Relaxed structures: NbSi2C3

The amount of B in NbSi2C3 was varied, by putting it in place of one C atom (site 2 of 6) in cells of 36 and 12 atoms. In each cell the atoms and the lattice relaxed.

NbSi2C3 (P3m1), relaxed in LDA (VASP):
{"group": "P3m1", "cell": {"a": 3.141, "c": 16.021}, "sites": [["C", "1a", 0, 0, 0.1921], ["C", "1a", 0, 0, 0.5319], ["C", "1b", "1/3", "2/3", 0.38], ["C", "1b", "1/3", "2/3", 0.8812], ["C", "1c", "2/3", "1/3", 0.0372], ["C", "1c", "2/3", "1/3", 0.7264], ["Nb", "1a", 0, 0, 0.3257], ["Nb", "1a", 0, 0, 0.6689], ["Si", "1b", "1/3", "2/3", 0.0001], ["Si", "1b", "1/3", "2/3", 0.5021], ["Si", "1c", "2/3", "1/3", 0.1564], ["Si", "1c", "2/3", "1/3", 0.8443]]}

NbSi2C3 (P3m1), relaxed in rSCAN (VASP):
{"group": "P3m1", "cell": {"a": 3.162, "c": 16.089}, "sites": [["C", "1a", 0, 0, 0.1916], ["C", "1a", 0, 0, 0.5311], ["C", "1b", "1/3", "2/3", 0.3797], ["C", "1b", "1/3", "2/3", 0.8813], ["C", "1c", "2/3", "1/3", 0.0371], ["C", "1c", "2/3", "1/3", 0.7269], ["Nb", "1a", 0, 0, 0.3261], ["Nb", "1a", 0, 0, 0.6696], ["Si", "1b", "1/3", "2/3", 0.5022], ["Si", "1b", "1/3", "2/3", 0], ["Si", "1c", "2/3", "1/3", 0.1561], ["Si", "1c", "2/3", "1/3", 0.8444]]}

B substituting for C (site 2 of 6) in NbSi2C3 (P3m1), 5.56% B, relaxed in LDA (VASP):
{"group": "P31m", "cell": {"a": 5.44, "c": 16.1}, "sites": [["B", "1a", 0, 0, 0.3784], ["C", "1a", 0, 0, 0.8812], ["C", "2b", "1/3", "2/3", 0.3815], ["C", "2b", "1/3", "2/3", 0.8812], ["C", "3c", 0, 0.3341, 0.1907], ["C", "3c", 0, 0.3352, 0.5343], ["C", "3c", 0, 0.6669, 0.0365], ["C", "3c", 0, 0.6673, 0.7272], ["Nb", "3c", 0, 0.3341, 0.6698], ["Nb", "3c", 0, 0.3435, 0.3236], ["Si", "1a", 0, 0, 0.506], ["Si", "1a", 0, 0, 0.9994], ["Si", "2b", "1/3", "2/3", 0.5023], ["Si", "2b", "1/3", "2/3", 0.9995], ["Si", "3c", 0, 0.6667, 0.8444], ["Si", "3c", 0, 0.667, 0.1552]]}

B substituting for C (site 2 of 6) in NbSi2C3 (P3m1), 5.56% B, relaxed in rSCAN (VASP):
{"group": "P31m", "cell": {"a": 5.478, "c": 16.167}, "sites": [["B", "1a", 0, 0, 0.3782], ["C", "1a", 0, 0, 0.8813], ["C", "2b", "1/3", "2/3", 0.3812], ["C", "2b", "1/3", "2/3", 0.8813], ["C", "3c", 0, 0.3331, 0.0364], ["C", "3c", 0, 0.3334, 0.7276], ["C", "3c", 0, 0.6647, 0.5335], ["C", "3c", 0, 0.6658, 0.1903], ["Nb", "3c", 0, 0.6574, 0.3242], ["Nb", "3c", 0, 0.6666, 0.6705], ["Si", "1a", 0, 0, 0.5061], ["Si", "1a", 0, 0, 0.9992], ["Si", "2b", "1/3", "2/3", 0.5025], ["Si", "2b", "1/3", "2/3", 0.9993], ["Si", "3c", 0, 0.3329, 0.1548], ["Si", "3c", 0, 0.3333, 0.8444]]}

B substituting for C (site 2 of 6) in NbSi2C3 (P3m1), 16.7% B, relaxed in LDA (VASP):
12
Lattice="0 -2.7234 1.5723 0 2.7234 1.5723 -16.2597 0 0" pbc="T T T"
Nb -10.928 0 0
C -8.786 0 0
Nb -5.179 0 0
C -3.035 0 0
Si -13.74 -0.908 1.572
C -11.848 -0.908 1.572
Si -2.482 -0.908 1.572
C -0.565 -0.908 1.572
Si -16.234 0.908 1.572
C -14.325 0.908 1.572
Si -8.229 0.908 1.572
B -6.21 0.908 1.572

B substituting for C (site 2 of 6) in NbSi2C3 (P3m1), 16.7% B, relaxed in rSCAN (VASP):
12
Lattice="0 -2.7423 1.5833 0 2.7423 1.5833 -16.3334 0 0" pbc="T T T"
Nb -10.987 0 0
C -8.822 0 0
Nb -5.216 0 0
C -3.042 0 0
Si -13.803 -0.914 1.583
C -11.908 -0.914 1.583
Si -2.486 -0.914 1.583
C -0.563 -0.914 1.583
Si -16.304 0.914 1.583
C -14.39 0.914 1.583
Si -8.262 0.914 1.583
B -6.238 0.914 1.583
